Monoclinic W2GeSi3 from first principles

This crystal was modelled from Ti2GeSi3 (C2; itself made from TiSi2 by substitution) by replacing Ti by W.

Method
The geometry is from r2SCAN (our DFT code, 500 eV cutoff) under symmetry constraints. Values from PBEsol (our DFT code) follow a separate relaxation.

Computing times, on virtual CPUs of a shared AMD EPYC server
Method | k-points | One run
r2SCAN (our DFT code) | 10×10×9 | 1.7 min on 1 CPU
PBEsol (our DFT code) | 10×10×9 | 82 s on 1 CPU
r2SCAN+rVV10 (VASP) | 10×10×9 | not given
HSE06 (our DFT code) | 8×8×7 | 94 s on 4 CPUs
HSE03+SOC (our DFT code) | 8×8×7 | 8.5 min on 12 CPUs
One run is the wall time to compute the 6-atom cell from scratch, at fixed geometry with those k-points, plus any analysis of its bands, orbitals and charges, which differs between methods.

The plasma energy is the unscreened one, from the bands' slopes on the Fermi surface, which was sampled on a fine grid of its own, and not on the k-mesh. It is not the plasmon's energy, which is shifted by transitions between bands. Among metals that have been measured, Drude fits to optical data mostly come within 10% of such values for simple and noble metals. They are up to about 40% lower for transition metals and their compounds, and lower still for strongly correlated ones. The mean over directions is a root mean square. Spin-orbit coupling can matter with W: in tests on metals with 5d elements, it lowered the plasma energy by 5% typically and 17% at most. The product ρλ of resistivity and mean free path follows from the Fermi surface alone, which was sampled on a fine grid of its own, and not on the k-mesh. It assumes one mean free path λ for all electrons, and gives neither ρ nor λ by itself. The smaller it is, the less resistivity a thin film's or wire's surfaces add. As a guide to real films it is rough: among metals that have been measured, fits to resistivity against thickness match it for some, and are larger for most, at times tenfold. The mean over directions is a harmonic one. Spin-orbit coupling can matter with W: in tests on W and Pt, it raised ρλ by 10 to 25%.

Structure
The crystal is monoclinic (C2). Its primitive cell in POSCAR format:
W2GeSi3
1.0
2.3001 -3.981 0.0039
2.3001 3.981 0.0039
-2.2933 0 4.5104
Si W Ge
3 2 1
Direct
0.8356 0.1644 0
0.1656 0.8344 0
0.4146 0.5854 0.5
0.4974 0.5026 0
0.7502 0.2498 0.5
0.0867 0.9133 0.5

Properties
Method | Formation energy (eV/atom) | Volume per atom (Å³) | Drude plasma energy (mean over directions), in eV | Resistivity times mean free path, ρλ (mean over directions), in 10⁻¹⁶ Ω m²
r2SCAN | −0.038 | 13.78 | 2.92 | 25.5
PBEsol | −0.197 | 13.73 | 3.15 | 21.7

It has no band gap in r2SCAN, and the states at the Fermi level are mainly W d. It has none in HSE06 or HSE03+SOC either.

Stability
At 0 K, the machine-learned potential MACE-MPA-0 finds no imaginary vibration in a supercell of 48 atoms.